ErMnIn3 (P4/mmm)

The starting structure is that of GdRuGa3 (Pm-3m), with Gd replaced by Er, Ru replaced by Mn, and Ga replaced by In.

VASP relaxed the atoms and the lattice in PBE, with PBE PAW potentials (Mn_pv, In_d, Er_3), a 520 eV cutoff, Gaussian smearing of 0.1 eV and 4×4×4 k-points along the computed cell's own vectors. The spins are collinear and spin–orbit coupling is left out, so no moment has an orbital part. An atom's moment is the part within a sphere round it, so the atoms' moments needn't add up to the cell's. In a test, such moments on V to Ni lay typically 0.2 to 0.4 μB from measured ordered moments. In a test, a search of spin orders like the one below ended with antiparallel spins for three in four known antiferromagnets, and with parallel ones for seven in eight ferromagnets.

Computing times, on virtual CPUs of a shared Intel Xeon server
Method | k-points | Work | Runs | Total CPU time
PBE (VASP) | 4×4×4 | 1 cell of 15 atoms, relaxed | 5 | 2.5 h
A total includes any relaxation, mostly from another method's geometry, and further runs for band edges, spin states, other properties or references, whose cells and meshes can differ.

The relaxed crystal lies within 0.1 Å of the higher symmetry Pm-3m. In a test of crystals so near a higher symmetry, about one in twenty had stopped over 1 meV per atom short of its minimum. The 4f electrons of Er are frozen in the core, as in Er³⁺, so no computed moment includes theirs. By Hund's rules the free ion has 9 μB, from spin and orbit together, and a crystal's field can lower that. The PBE formation energy is against the pure elements, each relaxed by the same method, and has no fitted corrections. In a test on known compounds, such values lay typically 0.05 eV per atom from measured enthalpies, and over 0.18 in one case of ten. It doesn't show whether the crystal is stable against other compounds.

Property | Method and value
Net spin moment of the 15-atom cell, without the 4f electrons of Er | PBE gives 3.29 μB
Formation energy | PBE gives −0.163 eV/atom
Volume | PBE gives 22.50 Å³ per atom

In PBE the state given has antiparallel spins that don't cancel, and no gap or one of under 0.1 eV. Its spins started with sizes of 4 μB on Mn. The crystal was first relaxed from a start with parallel spins, and one other pattern of signs was then tried at that geometry. That lay 70 meV per atom of Mn below the first state, so it was relaxed in its turn and is the one given. The first had parallel spins, with a net moment of 9.85 μB for this cell. An order that wasn't tried may lie lower. The relaxation kept the symmetry of the atoms and their starting spins. Any distortions of under 0.02 Å were then averaged out. The crystal started in the space group Pm-3m and ended in P4/mmm. That change may belong to this one state at 0 K, and need not be seen in a sample.

The crystal is tetragonal, P4/mmm (No. 123), with a = 6.937 Å, c = 7.012 Å. These and the sites are of the conventional cell, and the computed one has 15 atoms.

Element | Site | Position | Spin moment in PBE, without the 4f electrons of Er (μB)
Mn | 2f | 0, 1/2, 0 | 3.41
Mn | 1b | 0, 0, 1/2 | −3.41
In | 1d | 1/2, 1/2, 1/2 | 0.01
In | 8r | 0.2201, 0.2201, 0.2198 | −0.01
Er | 2e | 0, 1/2, 1/2 | −0.06
Er | 1c | 1/2, 1/2, 0 | −0.02